Relaxed structures: MoReS4

Biaxial strain was applied to a sheet of MoReS4 in its plane. Positive strain is tensile. Only the atoms relaxed in the strained cells.

A sheet of MoReS4, +1% biaxial strain in its plane, relaxed in PBE (VASP):
6
Lattice="3.1745 0 0 0 5.6185 0 0 0 16.3003" pbc="T T F"
S 1.587 4.696 6.542
S 0 1.894 6.667
Re 1.587 0.836 8.15
Mo 0 3.869 8.15
S 0 1.894 9.634
S 1.587 4.696 9.758

A sheet of MoReS4, +2% biaxial strain in its plane, relaxed in PBE (VASP):
6
Lattice="3.206 0 0 0 5.6741 0 0 0 16.3003" pbc="T T F"
S 1.603 4.749 6.574
S 0 1.905 6.678
Re 1.603 0.863 8.15
Mo 0 3.891 8.15
S 0 1.905 9.622
S 1.603 4.749 9.726

A sheet of MoReS4, +4% biaxial strain in its plane, relaxed in PBE (VASP):
6
Lattice="3.2688 0 0 0 5.7853 0 0 0 16.3003" pbc="T T F"
S 1.634 4.852 6.623
S 0 1.931 6.698
Re 1.634 0.911 8.15
Mo 0 3.94 8.15
S 0 1.931 9.602
S 1.634 4.852 9.677
